Computed properties of Ba5Al6 (P-6m2)

The starting structure is a calculated one from the Alexandria database (agm002196526).

How was it computed?
The geometry is from r2SCAN (our DFT code, 500 eV cutoff) under symmetry constraints. Single-point runs followed with LDA+SOC (GPAW). Values from the hybrid HSE06 (our DFT code) and PBEsol (our DFT code) follow a separate relaxation.

Computing times, on virtual CPUs of a shared AMD EPYC server
Method | k-points | One run
r2SCAN (our DFT code) | 6×6×3 | 38 s on 1 CPU
PBEsol (our DFT code) | 6×6×3 | 25 s on 1 CPU
LDA+SOC (GPAW) | 6×6×3 | not given
SCAN+rVV10 (VASP) | 6×6×3 | not given
TPSS (VASP) | 6×6×3 | not given
HSE06 (our DFT code) | 6×6×3 | 70 s on 4 CPUs
One run is the wall time to compute the 11-atom cell from scratch, at fixed geometry with those k-points, plus any analysis of its bands, orbitals and charges, which differs between methods.

HSE06 tends to make a metal's bands too wide and its moments too large, so a GGA is often nearer to measurement. The density of states is a broadened average over interpolated bands, and can be 20% or more from the value at the Fermi level itself.

Where are the atoms?
data_Ba5Al6
_symmetry_space_group_name_H-M 'P-6m2'
_symmetry_Int_Tables_number 187
_cell_length_a 6.052
_cell_length_b 6.052
_cell_length_c 11.322
_cell_angle_alpha 90
_cell_angle_beta 90
_cell_angle_gamma 120
loop_
_atom_site_label
_atom_site_fract_x
_atom_site_fract_y
_atom_site_fract_z
Al1 0 0 0
Al2 0.6667 0.3333 0.3254
Al3 0.0213 0.5107 0.5
Ba1 0.6667 0.3333 0
Ba2 0 0 0.3302
Ba3 0.3333 0.6667 0.2035

What is known of its stability?
At 0 K, PBEsol finds no imaginary vibration at the zone centre.

What does the calculation predict?
Property | r2SCAN | HSE06 | PBEsol | LDA+SOC
Formation energy (eV/atom) | −0.269 | −0.250 | −0.230 | n/a
Volume per atom (Å³) | 32.65 | 32.59 | 30.91 | n/a
Bulk modulus (GPa) | 29 | 29 | 30 | n/a
Density of states within 0.4 eV of E_F (states/eV per atom) | 0.61 | 0.53 | 0.66 | 0.67
Shear modulus (GPa) | 18 | 19 | 18 | n/a
Debye temperature from elasticity (K) | 222 | 225 | 221 | n/a
Highest phonon at Γ (cm⁻¹) | n/a | 311 | 314 | n/a

It has no band gap in r2SCAN. It has none in HSE06 either.